Relaxed structures: Nb4CoPt3Al4

A uniaxial stress strained Nb4CoPt3Al4 along [010]. Positive strain is tensile. Indices refer to the conventional cell of the ordered crystal (Pm). The atoms and the rest of the lattice relaxed, so that the only stress is the imposed one.

Nb4CoPt3Al4 (Pm), -0.8% uniaxial strain along [010], relaxed in r2SCAN (VASP):
{"group": "Pm", "cell": {"a": 6.606, "b": 3.738, "c": 7.5, "beta": 90.58}, "sites": [["Al", "1a", 0.2256, 0, 0.362], ["Al", "1a", 0.72, 0, 0.1276], ["Al", "1b", 0.2801, 0.5, 0.8849], ["Al", "1b", 0.7724, 0.5, 0.6277], ["Co", "1a", 0.3571, 0, 0.0665], ["Nb", "1a", 0.4702, 0, 0.6664], ["Nb", "1a", 0.9822, 0, 0.8407], ["Nb", "1b", 0.0277, 0.5, 0.1611], ["Nb", "1b", 0.517, 0.5, 0.3257], ["Pt", "1a", 0.8513, 0, 0.4336], ["Pt", "1b", 0.1506, 0.5, 0.5687], ["Pt", "1b", 0.6457, 0.5, 0.9352]]}

Nb4CoPt3Al4 (Pm), -0.8% uniaxial strain along [010], relaxed in PBEsol (VASP):
{"group": "Pm", "cell": {"a": 6.546, "b": 3.738, "c": 7.467, "beta": 90.52}, "sites": [["Al", "1a", 0.2284, 0, 0.3618], ["Al", "1a", 0.7212, 0, 0.128], ["Al", "1b", 0.2778, 0.5, 0.8841], ["Al", "1b", 0.7709, 0.5, 0.628], ["Co", "1a", 0.3555, 0, 0.0649], ["Nb", "1a", 0.4697, 0, 0.6682], ["Nb", "1a", 0.9807, 0, 0.8386], ["Nb", "1b", 0.0284, 0.5, 0.1627], ["Nb", "1b", 0.5191, 0.5, 0.3252], ["Pt", "1a", 0.8519, 0, 0.4346], ["Pt", "1b", 0.1508, 0.5, 0.5674], ["Pt", "1b", 0.6457, 0.5, 0.9364]]}

Nb4CoPt3Al4 (Pm), -1.6% uniaxial strain along [010], relaxed in r2SCAN (VASP):
{"group": "Pm", "cell": {"a": 6.627, "b": 3.708, "c": 7.53, "beta": 90.53}, "sites": [["Al", "1a", 0.2247, 0, 0.3618], ["Al", "1a", 0.7194, 0, 0.1281], ["Al", "1b", 0.2811, 0.5, 0.8841], ["Al", "1b", 0.7732, 0.5, 0.6284], ["Co", "1a", 0.3565, 0, 0.0676], ["Nb", "1a", 0.4699, 0, 0.6643], ["Nb", "1a", 0.982, 0, 0.8421], ["Nb", "1b", 0.0285, 0.5, 0.159], ["Nb", "1b", 0.5174, 0.5, 0.3278], ["Pt", "1a", 0.8511, 0, 0.4326], ["Pt", "1b", 0.1506, 0.5, 0.5695], ["Pt", "1b", 0.6456, 0.5, 0.9346]]}

Nb4CoPt3Al4 (Pm), -1.6% uniaxial strain along [010], relaxed in PBEsol (VASP):
{"group": "Pm", "cell": {"a": 6.569, "b": 3.708, "c": 7.496, "beta": 90.47}, "sites": [["Al", "1a", 0.2274, 0, 0.3614], ["Al", "1a", 0.7204, 0, 0.1286], ["Al", "1b", 0.2788, 0.5, 0.8833], ["Al", "1b", 0.7719, 0.5, 0.6288], ["Co", "1a", 0.3549, 0, 0.0661], ["Nb", "1a", 0.4696, 0, 0.6659], ["Nb", "1a", 0.9804, 0, 0.8403], ["Nb", "1b", 0.029, 0.5, 0.1605], ["Nb", "1b", 0.5195, 0.5, 0.3275], ["Pt", "1a", 0.8518, 0, 0.4336], ["Pt", "1b", 0.1509, 0.5, 0.5683], ["Pt", "1b", 0.6456, 0.5, 0.9357]]}

Nb4CoPt3Al4 (Pm), -2.4% uniaxial strain along [010], relaxed in r2SCAN (VASP):
{"group": "Pm", "cell": {"a": 6.649, "b": 3.678, "c": 7.561, "beta": 90.48}, "sites": [["Al", "1a", 0.2238, 0, 0.3616], ["Al", "1a", 0.7187, 0, 0.1286], ["Al", "1b", 0.282, 0.5, 0.8835], ["Al", "1b", 0.7741, 0.5, 0.629], ["Co", "1a", 0.3559, 0, 0.0689], ["Nb", "1a", 0.4697, 0, 0.6621], ["Nb", "1a", 0.9816, 0, 0.8435], ["Nb", "1b", 0.0293, 0.5, 0.1571], ["Nb", "1b", 0.5178, 0.5, 0.3299], ["Pt", "1a", 0.8509, 0, 0.4315], ["Pt", "1b", 0.1506, 0.5, 0.5705], ["Pt", "1b", 0.6455, 0.5, 0.9338]]}

Nb4CoPt3Al4 (Pm), -2.4% uniaxial strain along [010], relaxed in PBEsol (VASP):
{"group": "Pm", "cell": {"a": 6.591, "b": 3.677, "c": 7.527, "beta": 90.42}, "sites": [["Al", "1a", 0.2263, 0, 0.3612], ["Al", "1a", 0.7197, 0, 0.1292], ["Al", "1b", 0.2799, 0.5, 0.8826], ["Al", "1b", 0.7728, 0.5, 0.6295], ["Co", "1a", 0.3543, 0, 0.0674], ["Nb", "1a", 0.4694, 0, 0.6636], ["Nb", "1a", 0.9801, 0, 0.8419], ["Nb", "1b", 0.0298, 0.5, 0.1583], ["Nb", "1b", 0.5197, 0.5, 0.3297], ["Pt", "1a", 0.8516, 0, 0.4325], ["Pt", "1b", 0.1509, 0.5, 0.5693], ["Pt", "1b", 0.6455, 0.5, 0.9348]]}

Nb4CoPt3Al4 (Pm), -2.4% uniaxial strain along [010], other dimensions held, relaxed in r2SCAN (VASP):
{"group": "Pm", "cell": {"a": 6.584, "b": 3.678, "c": 7.474, "beta": 90.62}, "sites": [["Al", "1a", 0.2257, 0, 0.3611], ["Al", "1a", 0.7199, 0, 0.1284], ["Al", "1b", 0.2801, 0.5, 0.8842], ["Al", "1b", 0.7726, 0.5, 0.6287], ["Co", "1a", 0.3569, 0, 0.0673], ["Nb", "1a", 0.47, 0, 0.6648], ["Nb", "1a", 0.9814, 0, 0.8417], ["Nb", "1b", 0.0286, 0.5, 0.1595], ["Nb", "1b", 0.5178, 0.5, 0.3275], ["Pt", "1a", 0.8516, 0, 0.4329], ["Pt", "1b", 0.1504, 0.5, 0.5692], ["Pt", "1b", 0.645, 0.5, 0.9347]]}

Nb4CoPt3Al4 (Pm), -2.4% uniaxial strain along [010], other dimensions held, relaxed in PBEsol (VASP):
{"group": "Pm", "cell": {"a": 6.523, "b": 3.677, "c": 7.442, "beta": 90.57}, "sites": [["Al", "1a", 0.2283, 0, 0.3609], ["Al", "1a", 0.721, 0, 0.1289], ["Al", "1b", 0.278, 0.5, 0.8835], ["Al", "1b", 0.7711, 0.5, 0.6291], ["Co", "1a", 0.3554, 0, 0.0658], ["Nb", "1a", 0.4696, 0, 0.6663], ["Nb", "1a", 0.9799, 0, 0.84], ["Nb", "1b", 0.0293, 0.5, 0.1609], ["Nb", "1b", 0.5197, 0.5, 0.327], ["Pt", "1a", 0.8521, 0, 0.4338], ["Pt", "1b", 0.1506, 0.5, 0.568], ["Pt", "1b", 0.6452, 0.5, 0.9358]]}
